Relaxed structures: BiSb3Se2Te4

In a sheet of BiSb3Se2Te4, every Bi atom was replaced by Sc or In. Each began in the structure of BiSb3Se2Te4, and the atoms and the in-plane lattice relaxed within its symmetry.

A sheet of BiSb3Se2Te4, relaxed in PBE (VASP):
10
Lattice="7.3835 0 0 0 4.2545 0 0 0 20.0927" pbc="T T F"
Te 2.534 0 6.495
Te 6.096 2.127 6.464
Sb 3.722 2.127 8.233
Bi 0.004 0 8.262
Se 4.921 0 10.086
Se 1.242 2.127 10.115
Sb 2.461 0 11.925
Sb 6.159 2.127 11.864
Te -0.001 0 13.615
Te 3.705 2.127 13.633

A sheet of ScSb3Se2Te4, relaxed in PBE (VASP):
10
Lattice="7.3529 0 0 0 4.162 0 0 0 19.982" pbc="T T F"
Te 2.3 0 6.509
Te 6.226 2.081 6.581
Sb 3.737 2.081 7.982
Sc 7.284 0 8.4
Se 1.063 2.081 9.899
Se 5.068 0 9.951
Sb 6.197 2.081 11.68
Sb 2.452 0 11.963
Te 0.03 0 13.557
Te 3.712 2.081 13.597

A sheet of InSb3Se2Te4, relaxed in PBE (VASP):
10
Lattice="7.3498 0 0 0 4.2201 0 0 0 20.0148" pbc="T T F"
Te 2.443 0 6.546
Te 6.148 2.11 6.575
Sb 3.732 2.11 8.169
In 7.339 0 8.254
Se 5.027 0 10.015
Se 1.094 2.11 9.977
Sb 6.158 2.11 11.753
Sb 2.431 0 11.876
Te 0.035 0 13.56
Te 3.644 2.11 13.559

A sheet of InSb3Se2Te4, held on the lattice of BiSb3Se2Te4, relaxed in PBE (VASP):
10
Lattice="7.3835 0 0 0 4.2544 0 0 0 20.0927" pbc="T T F"
Te 2.459 0 6.616
Te 6.174 2.127 6.631
Sb 3.754 2.127 8.226
In 7.368 0 8.3
Se 1.094 2.127 10.019
Se 5.063 0 10.056
Sb 6.19 2.127 11.784
Sb 2.437 0 11.905
Te 0.037 0 13.581
Te 3.651 2.127 13.574
